Relaxed structures: Ca2O2Cl3

Films of Ca2O2Cl3 with (010) faces were cut to different thicknesses. Each has the bulk's composition, and bare surfaces. Indices refer to the conventional cell of the ordered crystal (C2/m). The in-plane lattice was held at the bulk's, and all atoms relaxed.

Ca2O2Cl3 (C2/m), relaxed in PBEsol:
{"group": "C2/m", "cell": {"a": 12.374, "b": 3.988, "c": 6.255, "beta": 100.58}, "sites": [["Ca", "4i", 0.1185, 0.5, 0.3133], ["Cl", "2c", 0, 0, 0.5], ["Cl", "4i", 0.2412, 0.5, 0.7348], ["O", "4g", 0, 0.3318, 0]]}

The (010) surface of Ca2O2Cl3 (C2/m), 4.0 Å film, relaxed in r2SCAN:
14
Lattice="6.1679 0.1006 0 -2.0462 12.2291 0 0 0 16.3355" pbc="T T F"
Cl 2.061 6.165 5.894
O -1.023 6.115 6.959
Cl 3.785 2.111 7.248
Cl 0.336 10.219 7.248
Ca 3.501 4.752 7.584
Ca 0.621 7.578 7.584
O 0 0 8.024
O -1.023 6.115 8.312
Ca 1.644 1.464 8.751
Ca 2.477 10.866 8.751
Cl 1.359 4.104 9.088
Cl 2.762 8.225 9.088
O 0 0 9.376
Cl 3.084 0.05 10.442

The (010) surface of Ca2O2Cl3 (C2/m), 4.0 Å film, relaxed in PBEsol:
14
Lattice="6.2554 0.0002 0 -2.2731 12.1635 0 0 0 16.3355" pbc="T T F"
Cl 1.991 6.082 5.909
O -1.137 6.082 6.924
Cl 3.767 2.054 7.252
Cl 0.215 10.109 7.252
Ca 3.442 4.67 7.562
Ca 0.541 7.494 7.562
O 0 0 8.06
O -1.137 6.082 8.275
Ca 1.677 1.412 8.774
Ca 2.305 10.752 8.774
Cl 1.352 4.028 9.084
Cl 2.631 8.136 9.084
O 0 0 9.412
Cl 3.128 0 10.427

The (010) surface of Ca2O2Cl3 (C2/m), 6.0 Å film, relaxed in r2SCAN:
21
Lattice="6.1679 0.1006 0 -2.0462 12.2291 0 0 0 18.3296" pbc="T T F"
O 0 0 6.485
Cl 3.795 2.807 6.98
Cl 0.327 9.523 6.98
Ca 1.497 1.555 7.28
Ca 2.625 10.775 7.28
Cl 2.061 6.165 7.41
O 0 0 7.868
O -1.023 6.115 8.515
Cl 3.084 0.05 9.165
Cl 0.799 3.261 9.165
Ca 3.43 4.615 9.165
Ca 0.692 7.715 9.165
Cl 3.323 9.068 9.165
O -1.023 6.115 9.814
O 0 0 10.462
Cl 2.061 6.165 10.92
Ca 1.497 1.555 11.05
Ca 2.625 10.775 11.05
Cl 3.795 2.807 11.35
Cl 0.327 9.523 11.35
O 0 0 11.845

The (010) surface of Ca2O2Cl3 (C2/m), 6.0 Å film, relaxed in PBEsol:
21
Lattice="6.2554 0.0002 0 -2.2731 12.1635 0 0 0 18.3296" pbc="T T F"
O 0 0 6.533
Cl 3.783 2.772 7.009
Cl 0.199 9.392 7.009
Ca 1.55 1.49 7.313
Ca 2.432 10.673 7.313
Cl 1.991 6.082 7.427
O 0 0 7.912
O -1.137 6.082 8.513
Cl 3.128 0 9.165
Cl 0.821 3.18 9.165
Ca 3.363 4.56 9.165
Ca 0.619 7.603 9.165
Cl 3.161 8.983 9.165
O -1.137 6.082 9.817
O 0 0 10.418
Cl 1.991 6.082 10.903
Ca 1.55 1.49 11.016
Ca 2.432 10.673 11.016
Cl 3.783 2.772 11.321
Cl 0.199 9.392 11.321
O 0 0 11.796

The (010) surface of Ca2O2Cl3 (C2/m), 8.0 Å film, relaxed in r2SCAN:
28
Lattice="6.1679 0.1006 0 -2.0462 12.2291 0 0 0 20.3237" pbc="T T F"
O 0 0 6.703
Cl 3.855 2.692 6.891
Cl 0.267 9.638 6.891
Cl 2.061 6.165 7.242
Ca 1.578 1.465 7.484
Ca 2.544 10.864 7.484
O 0 0 8.079
O -1.023 6.115 8.26
Ca 3.515 4.616 8.839
Ca 0.607 7.714 8.839
Cl 3.084 0.05 9.327
Cl 1.023 3.256 9.304
Cl 3.099 9.074 9.304
O -1.023 6.115 9.582
O 0 0 10.742
Cl 4.122 2.959 11.02
Cl 2.061 6.165 10.997
Cl 0 9.37 11.02
Ca 1.63 1.6 11.484
Ca 2.491 10.73 11.484
O 0 0 12.064
O -1.023 6.115 12.245
Ca 3.567 4.75 12.84
Ca 0.555 7.58 12.84
Cl 3.084 0.05 13.082
Cl 1.29 3.523 13.432
Cl 2.832 8.806 13.432
O -1.023 6.115 13.621

The (010) surface of Ca2O2Cl3 (C2/m), 8.0 Å film, relaxed in PBEsol:
28
Lattice="6.2554 0.0002 0 -2.2731 12.1635 0 0 0 20.3237" pbc="T T F"
O 0 0 6.786
Cl 3.834 2.642 6.914
Cl 0.148 9.522 6.914
Cl 1.991 6.082 7.268
Ca 1.632 1.389 7.551
Ca 2.35 10.774 7.551
O 0 0 8.158
O -1.137 6.082 8.249
Ca 3.45 4.547 8.834
Ca 0.532 7.617 8.834
Cl 1.025 3.166 9.332
Cl 2.958 8.998 9.332
Cl 3.128 0 9.358
O -1.137 6.082 9.573
O 0 0 10.751
Cl 4.094 2.916 10.992
Cl 1.991 6.082 10.966
Cl -0.112 9.247 10.992
Ca 1.668 1.535 11.49
Ca 2.314 10.629 11.49
O 0 0 12.075
O -1.137 6.082 12.166
Ca 3.486 4.693 12.773
Ca 0.496 7.471 12.773
Cl 3.128 0 13.056
Cl 1.285 3.44 13.41
Cl 2.697 8.724 13.41
O -1.137 6.082 13.538

The (010) surface of Ca2O2Cl3 (C2/m), 10.0 Å film, relaxed in r2SCAN:
35
Lattice="6.1679 0.1006 0 -2.0462 12.2291 0 0 0 22.3178" pbc="T T F"
O 0 0 6.512
Cl 3.821 2.785 6.932
Cl 0.301 9.544 6.932
Ca 1.5 1.551 7.31
Cl 2.061 6.165 7.34
Ca 2.622 10.779 7.31
O 0 0 7.896
O -1.023 6.115 8.4
Ca 3.469 4.647 9.009
Ca 0.653 7.683 9.009
Cl 3.084 0.05 9.157
Cl 0.93 3.263 9.214
Cl 3.192 9.067 9.214
O -1.023 6.115 9.716
O 0 0 10.488
Ca 1.645 1.505 11.159
Cl 3.991 2.991 11.159
Cl 2.061 6.165 11.159
Cl 0.131 9.338 11.159
Ca 2.477 10.825 11.159
O 0 0 11.83
O -1.023 6.115 12.602
Cl 0.93 3.263 13.104
Cl 3.192 9.067 13.104
Cl 3.084 0.05 13.161
Ca 3.469 4.647 13.309
Ca 0.653 7.683 13.309
O -1.023 6.115 13.918
O 0 0 14.422
Ca 1.5 1.551 15.008
Cl 2.061 6.165 14.977
Ca 2.622 10.779 15.008
Cl 3.821 2.785 15.385
Cl 0.301 9.544 15.385
O 0 0 15.806

The (010) surface of Ca2O2Cl3 (C2/m), 10.0 Å film, relaxed in PBEsol:
35
Lattice="6.2554 0.0002 0 -2.2731 12.1635 0 0 0 22.3178" pbc="T T F"
O 0 0 6.585
Cl 3.801 2.755 6.978
Cl 0.182 9.408 6.978
Ca 1.553 1.486 7.371
Cl 1.991 6.082 7.382
Ca 2.429 10.677 7.371
O 0 0 7.963
O -1.137 6.082 8.405
Ca 3.402 4.588 9.033
Ca 0.581 7.575 9.033
Cl 3.128 0 9.175
Cl 0.939 3.177 9.244
Cl 3.043 8.987 9.244
O -1.137 6.082 9.724
O 0 0 10.488
Ca 1.687 1.443 11.159
Cl 3.979 2.952 11.159
Cl 1.991 6.082 11.159
Cl 0.003 9.212 11.159
Ca 2.295 10.721 11.159
O 0 0 11.83
O -1.137 6.082 12.594
Cl 3.128 0 13.143
Cl 0.939 3.177 13.074
Cl 3.043 8.987 13.074
Ca 3.402 4.588 13.284
Ca 0.581 7.575 13.284
O -1.137 6.082 13.912
O 0 0 14.355
Ca 1.553 1.486 14.947
Cl 1.991 6.082 14.936
Ca 2.429 10.677 14.947
Cl 3.801 2.755 15.339
Cl 0.182 9.408 15.339
O 0 0 15.733
